Relaxed structures: SrCa5O6

Biaxial strain was applied to SrCa5O6 in the (001) plane. Positive strain is tensile. Indices refer to the conventional cell of the ordered crystal (C2/m). On the cubic axes of the simpler crystal in which Ca and Sr aren't told apart, (001) is of the type {111}. The atoms and the rest of the lattice relaxed, so that the only stress is the imposed one.

SrCa5O6 (C2/m), relaxed in N12 (VASP):
{"group": "C2/m", "cell": {"a": 5.908, "b": 10.235, "c": 5.902, "beta": 109.48}, "sites": [["Ca", "2d", 0, 0.5, 0.5], ["Ca", "4g", 0, 0.3334, 0], ["Ca", "4h", 0, 0.1685, 0.5], ["O", "4i", 0.2415, 0.5, 0.2566], ["O", "8j", 0.2432, 0.3279, 0.7461], ["Sr", "2a", 0, 0, 0]]}

SrCa5O6 (C2/m), -0.5% biaxial strain in the (001) plane, relaxed in r2SCAN (our DFT code):
{"group": "C2/m", "cell": {"a": 5.924, "b": 10.263, "c": 5.961, "beta": 109.34}, "sites": [["Ca", "2d", 0, 0.5, 0.5], ["Ca", "4g", 0, 0.3334, 0], ["Ca", "4h", 0, 0.1681, 0.5], ["O", "4i", 0.2418, 0.5, 0.2565], ["O", "8j", 0.2433, 0.3281, 0.7461], ["Sr", "2a", 0, 0, 0]]}

SrCa5O6 (C2/m), -0.5% biaxial strain in the (001) plane, relaxed in PBEsol (our DFT code):
{"group": "C2/m", "cell": {"a": 5.888, "b": 10.201, "c": 5.926, "beta": 109.34}, "sites": [["Ca", "2d", 0, 0.5, 0.5], ["Ca", "4g", 0, 0.3334, 0], ["Ca", "4h", 0, 0.1681, 0.5], ["O", "4i", 0.2419, 0.5, 0.2563], ["O", "8j", 0.2434, 0.3282, 0.7461], ["Sr", "2a", 0, 0, 0]]}

SrCa5O6 (C2/m), -0.5% biaxial strain in the (001) plane, relaxed in N12 (VASP):
{"group": "C2/m", "cell": {"a": 5.878, "b": 10.183, "c": 5.914, "beta": 109.34}, "sites": [["Ca", "2d", 0, 0.5, 0.5], ["Ca", "4g", 0, 0.3334, 0], ["Ca", "4h", 0, 0.1684, 0.5], ["O", "4i", 0.2415, 0.5, 0.2565], ["O", "8j", 0.2431, 0.3279, 0.746], ["Sr", "2a", 0, 0, 0]]}

SrCa5O6 (C2/m), -1% biaxial strain in the (001) plane, relaxed in r2SCAN (our DFT code):
{"group": "C2/m", "cell": {"a": 5.894, "b": 10.211, "c": 5.974, "beta": 109.2}, "sites": [["Ca", "2d", 0, 0.5, 0.5], ["Ca", "4g", 0, 0.3334, 0], ["Ca", "4h", 0, 0.168, 0.5], ["O", "4i", 0.2418, 0.5, 0.2564], ["O", "8j", 0.2433, 0.3281, 0.746], ["Sr", "2a", 0, 0, 0]]}

SrCa5O6 (C2/m), -1% biaxial strain in the (001) plane, relaxed in PBEsol (our DFT code):
{"group": "C2/m", "cell": {"a": 5.859, "b": 10.15, "c": 5.938, "beta": 109.2}, "sites": [["Ca", "2d", 0, 0.5, 0.5], ["Ca", "4g", 0, 0.3334, 0], ["Ca", "4h", 0, 0.168, 0.5], ["O", "4i", 0.2419, 0.5, 0.2562], ["O", "8j", 0.2434, 0.3282, 0.746], ["Sr", "2a", 0, 0, 0]]}

SrCa5O6 (C2/m), -1% biaxial strain in the (001) plane, relaxed in N12 (VASP):
{"group": "C2/m", "cell": {"a": 5.848, "b": 10.132, "c": 5.926, "beta": 109.2}, "sites": [["Ca", "2d", 0, 0.5, 0.5], ["Ca", "4g", 0, 0.3334, 0], ["Ca", "4h", 0, 0.1682, 0.5], ["O", "4i", 0.2415, 0.5, 0.2565], ["O", "8j", 0.2431, 0.3279, 0.7459], ["Sr", "2a", 0, 0, 0]]}

SrCa5O6 (C2/m), -1.5% biaxial strain in the (001) plane, relaxed in r2SCAN (our DFT code):
{"group": "C2/m", "cell": {"a": 5.865, "b": 10.159, "c": 5.986, "beta": 109.06}, "sites": [["Ca", "2d", 0, 0.5, 0.5], ["Ca", "4g", 0, 0.3334, 0], ["Ca", "4h", 0, 0.1679, 0.5], ["O", "4i", 0.2418, 0.5, 0.2564], ["O", "8j", 0.2432, 0.3281, 0.7459], ["Sr", "2a", 0, 0, 0]]}

SrCa5O6 (C2/m), -1.5% biaxial strain in the (001) plane, relaxed in PBEsol (our DFT code):
{"group": "C2/m", "cell": {"a": 5.829, "b": 10.098, "c": 5.951, "beta": 109.06}, "sites": [["Ca", "2d", 0, 0.5, 0.5], ["Ca", "4g", 0, 0.3334, 0], ["Ca", "4h", 0, 0.1679, 0.5], ["O", "4i", 0.2419, 0.5, 0.2562], ["O", "8j", 0.2433, 0.3282, 0.7459], ["Sr", "2a", 0, 0, 0]]}

SrCa5O6 (C2/m), -1.5% biaxial strain in the (001) plane, relaxed in N12 (VASP):
{"group": "C2/m", "cell": {"a": 5.819, "b": 10.081, "c": 5.939, "beta": 109.06}, "sites": [["Ca", "2d", 0, 0.5, 0.5], ["Ca", "4g", 0, 0.3334, 0], ["Ca", "4h", 0, 0.1681, 0.5], ["O", "4i", 0.2415, 0.5, 0.2564], ["O", "8j", 0.2431, 0.328, 0.7458], ["Sr", "2a", 0, 0, 0]]}

SrCa5O6 (C2/m), -1.5% biaxial strain in the (001) plane, other dimensions held, relaxed in r2SCAN (our DFT code):
{"group": "C2/m", "cell": {"a": 5.865, "b": 10.159, "c": 5.939, "beta": 109.21}, "sites": [["Ca", "2d", 0, 0.5, 0.5], ["Ca", "4g", 0, 0.3334, 0], ["Ca", "4h", 0, 0.1678, 0.5], ["O", "4i", 0.2418, 0.5, 0.2565], ["O", "8j", 0.2432, 0.328, 0.7459], ["Sr", "2a", 0, 0, 0]]}

SrCa5O6 (C2/m), -1.5% biaxial strain in the (001) plane, other dimensions held, relaxed in PBEsol (our DFT code):
{"group": "C2/m", "cell": {"a": 5.829, "b": 10.098, "c": 5.903, "beta": 109.21}, "sites": [["Ca", "2d", 0, 0.5, 0.5], ["Ca", "4g", 0, 0.3334, 0], ["Ca", "4h", 0, 0.1678, 0.5], ["O", "4i", 0.2419, 0.5, 0.2563], ["O", "8j", 0.2433, 0.3281, 0.7459], ["Sr", "2a", 0, 0, 0]]}

SrCa5O6 (C2/m), -1.5% biaxial strain in the (001) plane, other dimensions held, relaxed in N12 (VASP):
{"group": "C2/m", "cell": {"a": 5.819, "b": 10.081, "c": 5.892, "beta": 109.21}, "sites": [["Ca", "2d", 0, 0.5, 0.5], ["Ca", "4g", 0, 0.3334, 0], ["Ca", "4h", 0, 0.168, 0.5], ["O", "4i", 0.2415, 0.5, 0.2566], ["O", "8j", 0.2431, 0.3279, 0.7458], ["Sr", "2a", 0, 0, 0]]}
